Crystal record: TiRu4Ge3 (Pmmm)

This crystal was modelled from TiRu4Si3 (Pmmm) by replacing Si by Ge.

Method
VASP relaxed the cell in r2SCAN, with PBE PAW potentials (Ti_sv, Ge_d, Ru_pv), a 500 eV cutoff, Gaussian smearing of 0.1 eV. A copy was also relaxed with the machine-learned potential MACE-MPA-0 and mBEEF (VASP).

Computing times, on virtual CPUs of a shared Intel Xeon server
Method | k-points | One run
r2SCAN (VASP) | 13×9×5 | 3 min on 4 CPUs
mBEEF (VASP) | 13×9×5 | 2.5 min on 6 CPUs
MACE-MPA-0 | n/a | under 1 s on 1 CPU
One run is the wall time to compute the 8-atom cell from scratch, at fixed geometry with those k-points, plus any analysis of its bands, orbitals and charges, which differs between methods.

mBEEF is a meta-GGA that was fitted to molecules, solids and adsorption together. The density of states is a broadened average over interpolated bands, and can be 20% or more from the value at the Fermi level itself.

Properties
Formation energy (eV/atom): r2SCAN gives −0.444, MACE-MPA-0 gives −0.427, mBEEF gives −0.549
Volume per atom (Å³): r2SCAN gives 13.78, MACE-MPA-0 gives 13.89, mBEEF gives 13.51
Bulk modulus (GPa): r2SCAN gives 238, MACE-MPA-0 gives 246
Density of states within 0.4 eV of E_F (states/eV per atom): r2SCAN gives 0.20, mBEEF gives 0.18
Shear modulus (GPa): r2SCAN gives 89, MACE-MPA-0 gives 104
Debye temperature from elasticity (K): r2SCAN gives 413, MACE-MPA-0 gives 446

It has no band gap in r2SCAN.

Stability
At 0 K, MACE-MPA-0 finds no imaginary vibration in a supercell of 64 atoms.

Structure
{"space_group": "Pmmm (No. 47)", "abc_angstrom": [3.05, 4.237, 8.531], "angles": [90, 90, 90], "sites": [["Ge", "1c", 0, 0, 0.5], ["Ge", "2r", 0, 0.5, 0.2449], ["Ti", "1a", 0, 0, 0], ["Ru", "1f", 0.5, 0.5, 0], ["Ru", "1h", 0.5, 0.5, 0.5], ["Ru", "2s", 0.5, 0, 0.2516]]}